Cubic HfFeIrZn from first principles

HfFeIrZn was built from TiFeIrZn (F-43m) by replacing Ti by Hf.

Structure relaxed by r2SCAN in our DFT code. Also run on that structure: PBEsol+SOC (VASP). Relaxed separately: PBEsol (VASP).

Computing times, on virtual CPUs of a shared AMD EPYC server
Method | k-points | One run
r2SCAN (our DFT code) | 11×11×11 | 55 s on 1 CPU
PBEsol (VASP) | 11×11×11 | not given
PBEsol+SOC (VASP) | 11×11×11 | not given
MS-B86bl (VASP) | 11×11×11 | not given
r2SCAN+rVV10 (our DFT code) | 11×11×11 | 42 s on 1 CPU
PBEsol+DMFT (w2dynamics) | 16×16×16 | not given
One run is the wall time to compute the 4-atom cell from scratch, at fixed geometry with those k-points, plus any analysis of its bands, orbitals and charges, which differs between methods. DMFT's k-points and times are for primitive cells, which can have fewer atoms, and one run covers its bands and all the iterations of its loop.

r2SCAN tends to overstate a metal's moments. The density of states is a broadened average over interpolated bands, and can be 20% or more from the value at the Fermi level itself. Bulk HfFeIrZn was computed with parallel spins. At its relaxed geometry under PBEsol, the lower of two antiparallel starts ends within 15 meV per magnetic atom, so the true order is left open. That test may not hold for r2SCAN, which finds much larger moments. A review of the runs doubts the spin moment per atom, density of states and formation energy from r2SCAN (our DFT code), as the run may have ended in a false, metastable or unconverged electronic or spin state.

The crystal is cubic (F-43m). Its primitive cell in POSCAR format:
HfFeIrZn
1.0
0 3.1127 3.1127
3.1127 0 3.1127
3.1127 3.1127 0
Hf Fe Zn Ir
1 1 1 1
Direct
0 0 0
0.75 0.75 0.75
0.5 0.5 0.5
0.25 0.25 0.25

Method | Formation energy (eV/atom) | Spin moment per atom (μB) | Volume per atom (Å³) | Density of states at E_F (states/eV per atom)
r2SCAN | −0.333 | 0.48 | 15.08 | 1.28
PBEsol | −0.393 | 0.19 | 14.29 | 1.10
PBEsol+SOC | n/a | 0.22 | n/a | 1.16

It has no band gap in r2SCAN, and the states at the Fermi level are mainly Fe d. The hybrid HSE06 in our DFT code has no result, as its electronic state failed the program's own checks. The hybrid HSE06 in the program VASP has no result, as it failed a test of convergence. Dynamical mean-field theory (PBEsol+DMFT in w2dynamics; U = 6.6 eV and J = 0.82 eV on Fe d) describes the paramagnet at 600 K. Such results depend on U and J. The paramagnet is a metal whose quasiparticles are damped, so its mass enhancement is rough. It has a mass enhancement of 2.0 and unscreened d moments of up to 1.2 μB.

At 0 K, r2SCAN finds no imaginary vibration at the zone centre.